ScInGaCoO6 (R3)

This crystal was built from ScIn2CrO6 (R3) by replacing 50% of the In by Ga in an ordered pattern, then replacing Cr by Co.

How was it computed?
Our DFT code relaxed the cell in r2SCAN, with our DFT code's soft PAW datasets, plane waves to 500 eV, Gaussian smearing of 0.1 eV. A copy was also relaxed with the hybrid HSE06 (our DFT code) and PBEsol (our DFT code).

Computing times, on virtual CPUs of a shared AMD EPYC server
Method | k-points | One run
r2SCAN (our DFT code) | 8×8×8 | 1.8 min on 1 CPU
r2SCAN (VASP) | 8×8×8 | not given
PBEsol (our DFT code) | 8×8×8 | 75 s on 1 CPU
r2SCAN+rVV10 (our DFT code) | 8×8×8 | 75 s on 1 CPU
mBEEF (VASP) | 8×8×8 | not given
PBE0 (our DFT code) | 3×3×3 | 35 s on 1 CPU
HSE06 (our DFT code) | 8×8×8 | 63 s on 8 CPUs
HSE06 (VASP) | 4×4×4 | not given
One run is the wall time to compute the 10-atom cell from scratch, at fixed geometry with those k-points, plus any analysis of its bands, orbitals and charges, which differs between methods. Semilocal runs correct the energies, forces and stresses of PBE0 (our DFT code) for a coarse k-mesh, and a single run's time leaves them out.

The properties listed below are for a state with no moment on Co.

Where are the atoms?
Trigonal, R3 (No. 146, hexagonal axes), with a = 5.123 Å, c = 13.918 Å
O 9b (0.2796, 0.3209, 0.1077), 9b (0.0369, 0.3633, 0.2634)
Sc 3a (0, 0, 0.9958)
Co 3a (0, 0, 0.5122)
Ga 3a (0, 0, 0.2034)
In 3a (0, 0, 0.7213)

Sc has 6 O at 2.04 to 2.20 Å; In has 6 O at 2.09 to 2.32 Å; Ga has 6 O at 1.96 to 2.04 Å.

What does the calculation predict?
Band gap (eV): r2SCAN gives 2.25, HSE06 gives 4.50, PBEsol gives 1.33
Formation energy (eV/atom): r2SCAN gives −2.201, HSE06 gives −2.095, PBEsol gives −1.991
Volume per atom (Å³): r2SCAN gives 10.55, HSE06 gives 10.49, PBEsol gives 10.48
Harmonic-mean hole mass (m_e): HSE06 gives 3.34

In r2SCAN the gap is direct; the valence edge is mainly Co d and O p; the conduction edge is mainly Co d. Local-orbital PBEsol in the program CP2K disagrees on the harmonic-mean hole mass, giving 4.79 m_e. PBEsol+DMFT in the program w2dynamics has no result, as its moments came out too far above those with which the cell was relaxed.

What is known of its stability?
At 0 K, the machine-learned potential PET-OMat-S finds no imaginary vibration in a supercell of 80 atoms.